HfMn3Ga8 (P3m1)

HfMn3Ga8 was modelled from HfZr3Zn8 (P3m1) by replacing Zr by Mn, then replacing Zn by Ga.

VASP relaxed the cell in r2SCAN, with PBE PAW potentials (Mn_pv, Ga_d, Hf_pv), a 520 eV cutoff, Gaussian smearing of 0.1 eV. A copy was also relaxed with PBEsol (GPAW) and the machine-learned potential MACE-MPA-0.

Computing times, on virtual CPUs of a shared Intel Xeon server
Method | k-points | One run
r2SCAN (VASP) | 8×8×4 | not given
r2SCAN (GPAW) | 8×8×4 | 7.9 min on 8 CPUs
PBEsol (GPAW) | 8×8×4 | 2.5 min on 8 CPUs
MS1 (VASP) | 8×8×4 | not given
MACE-MPA-0 | n/a | under 1 s on 1 CPU
PBEsol+DMFT (w2dynamics) | 8×8×4 | not given
One run is the wall time to compute the 12-atom cell from scratch, at fixed geometry with those k-points, plus any analysis of its bands, orbitals and charges, which differs between methods. DMFT's k-points and times are for primitive cells, which can have fewer atoms, and one run covers its bands and all the iterations of its loop.

A machine-learned potential finds that this structure, once disturbed, distorts and gains at least 148 meV per atom. r2SCAN tends to overstate a metal's moments. The formation energy's elemental references include antiferromagnetic fcc Mn. The density of states is a broadened average over interpolated bands, and can be 20% or more from the value at the Fermi level itself. The spins were started parallel, and another order may lie lower.

Property | r2SCAN | PBEsol | MACE-MPA-0
Formation energy (eV/atom) | −0.030 | 0.120 | 0.054
Spin moment per atom (μB) | 0.93 | 0.80 | n/a
Volume per atom (Å³) | 16.21 | 15.68 | 16.45
Density of states within 0.4 eV of E_F (states/eV per atom) | 0.39 | 0.48 | n/a

It has no band gap in r2SCAN. Dynamical mean-field theory (PBEsol+DMFT in w2dynamics; U = 6 eV and J = 0.76 eV on Mn d) describes the paramagnet at 600 K. Such results depend on U and J. The paramagnet is a bad metal, in which d electrons of Mn scatter too strongly to form quasiparticles, so it has no mass enhancement. It has unscreened d moments of up to 3.6 μB.

At 0 K, MACE-MPA-0 finds it unstable, with imaginary vibration at the zone centre (down to 62i cm⁻¹).

The crystal is trigonal (P3m1). Its primitive cell in POSCAR format:
HfMn3Ga8
1.0
5.2202 0 0
-2.6101 4.5208 0
0 0 8.2418
Ga Mn Hf
8 3 1
Direct
0.6667 0.3333 0.436
0.6667 0.3333 0.9328
0.4928 0.5072 0.1826
0.4928 0.9857 0.1826
0.0143 0.5072 0.1826
0.8405 0.1595 0.6833
0.8405 0.681 0.6833
0.319 0.1595 0.6833
0 0 0.371
0.3333 0.6667 0.5047
0.3333 0.6667 0.8611
0 0 0.0014